Relaxed structures: MgLaScIn

One point defect at a time was put into MgLaScIn: Mg vacancy; Sc-on-La antisite; O interstitial. The perfect cell has 32 atoms. Its lattice was held, and the atoms relaxed.

MgLaScIn (F-43m), relaxed in PBEsol:
{"group": "F-43m", "cell": {"a": 7.43}, "sites": [["In", "4c", 0.25, 0.25, 0.25], ["La", "4a", 0, 0, 0], ["Mg", "4d", 0.25, 0.25, 0.75], ["Sc", "4b", 0, 0, 0.5]]}

A neutral Mg vacancy in MgLaScIn (F-43m), 32-atom cell, relaxed in r2SCAN:
{"group": "F-43m", "cell": {"a": 15.049}, "sites": [["In", "4a", 0, 0, 0], ["In", "4b", 0, 0, 0.5], ["In", "24g", 0.0024, 0.25, 0.25], ["La", "16e", 0.1231, 0.1231, 0.1231], ["La", "16e", 0.1289, 0.1289, 0.6289], ["Mg", "4c", 0.25, 0.25, 0.25], ["Mg", "24f", 0, 0, 0.2521], ["Sc", "16e", 0.1241, 0.1241, 0.3759], ["Sc", "16e", 0.1266, 0.1266, 0.8734]]}

A neutral Mg vacancy in MgLaScIn (F-43m), 32-atom cell, relaxed in PBEsol:
{"group": "F-43m", "cell": {"a": 14.86}, "sites": [["In", "4a", 0, 0, 0], ["In", "4b", 0, 0, 0.5], ["In", "24g", 0.0032, 0.25, 0.25], ["La", "16e", 0.1231, 0.1231, 0.1231], ["La", "16e", 0.1295, 0.1295, 0.6295], ["Mg", "4c", 0.25, 0.25, 0.25], ["Mg", "24f", 0, 0, 0.2522], ["Sc", "16e", 0.1239, 0.1239, 0.3761], ["Sc", "16e", 0.1269, 0.1269, 0.8731]]}

A neutral Sc-on-La antisite in MgLaScIn (F-43m), 32-atom cell, relaxed in r2SCAN:
{"group": "F-43m", "cell": {"a": 15.049}, "sites": [["In", "16e", 0.1172, 0.1172, 0.8828], ["In", "16e", 0.1247, 0.1247, 0.3753], ["La", "4b", 0, 0, 0.5], ["La", "24g", 0.0024, 0.25, 0.75], ["Mg", "16e", 0.1201, 0.1201, 0.1201], ["Mg", "16e", 0.1235, 0.1235, 0.6235], ["Sc", "4a", 0, 0, 0], ["Sc", "4c", 0.25, 0.25, 0.25], ["Sc", "4d", 0.25, 0.25, 0.75], ["Sc", "24f", 0, 0, 0.249]]}

A neutral Sc-on-La antisite in MgLaScIn (F-43m), 32-atom cell, relaxed in PBEsol:
{"group": "F-43m", "cell": {"a": 14.86}, "sites": [["In", "16e", 0.1177, 0.1177, 0.8823], ["In", "16e", 0.1248, 0.1248, 0.3752], ["La", "4b", 0, 0, 0.5], ["La", "24g", 0.0019, 0.25, 0.75], ["Mg", "16e", 0.1205, 0.1205, 0.1205], ["Mg", "16e", 0.1238, 0.1238, 0.6238], ["Sc", "4a", 0, 0, 0], ["Sc", "4c", 0.25, 0.25, 0.25], ["Sc", "4d", 0.25, 0.25, 0.75], ["Sc", "24f", 0, 0, 0.2495]]}

A neutral O interstitial in MgLaScIn (F-43m), 32-atom cell, relaxed in r2SCAN:
33
Lattice="0 7.5246 7.5246 7.5246 0 7.5246 7.5246 7.5246 0" pbc="T T T"
La 3.707 3.75 0.084
In 1.881 1.413 1.91
In 5.61 5.647 1.938
Sc 3.457 3.785 3.486
La 0.056 3.75 3.735
Sc 7.481 7.513 3.834
La 3.831 7.582 3.86
In 1.91 5.647 5.638
Mg 9.435 9.403 5.636
In 5.643 2.033 5.672
Mg 5.643 5.491 5.672
In 9.377 5.647 5.706
In 5.643 9.555 5.672
Sc 3.806 7.513 7.509
Sc 11.321 7.524 7.519
La 7.456 7.582 7.484
Sc 7.542 11.282 7.571
La 11.261 11.278 7.579
Sc 7.83 3.785 7.858
O 9.406 3.941 9.434
In 5.677 5.647 9.406
Mg 9.406 5.937 9.434
In 9.406 9.352 9.434
Mg 13.204 9.403 9.405
Mg 9.406 13.227 9.434
Mg 5.607 9.403 9.463
Sc 7.49 7.524 11.35
La 7.55 11.278 11.29
Sc 11.269 11.282 11.298
La 11.373 15.006 11.402
Mg 9.377 9.403 13.233
Mg 13.168 13.011 13.197
La 14.963 15.006 14.991

A neutral O interstitial in MgLaScIn (F-43m), 32-atom cell, relaxed in PBEsol:
33
Lattice="0 7.4301 7.4301 7.4301 0 7.4301 7.4301 7.4301 0" pbc="T T T"
La 3.654 3.705 0.089
In 1.858 1.397 1.886
In 5.543 5.575 1.912
Sc 3.421 3.735 3.449
La 0.061 3.705 3.682
Sc 7.382 7.421 3.792
La 3.789 7.482 3.817
In 5.573 2.015 5.601
Mg 5.573 5.41 5.601
In 1.884 5.575 5.571
In 9.262 5.575 5.63
Mg 9.315 9.284 5.57
In 5.572 9.442 5.601
Sc 3.763 7.421 7.41
Sc 11.187 7.432 7.417
La 7.357 7.482 7.385
Sc 7.45 11.139 7.478
La 11.115 11.138 7.488
Sc 7.724 3.735 7.753
O 9.288 3.88 9.316
In 5.602 5.575 9.29
Mg 9.288 5.891 9.316
In 9.288 9.227 9.316
Mg 5.541 9.284 9.343
Mg 13.034 9.284 9.288
Mg 9.288 13.061 9.316
La 7.46 11.137 11.144
Sc 7.389 7.432 11.215
Sc 11.126 11.139 11.154
La 11.232 14.818 11.26
Mg 13.003 12.843 13.031
Mg 9.26 9.284 13.062
La 14.773 14.818 14.801
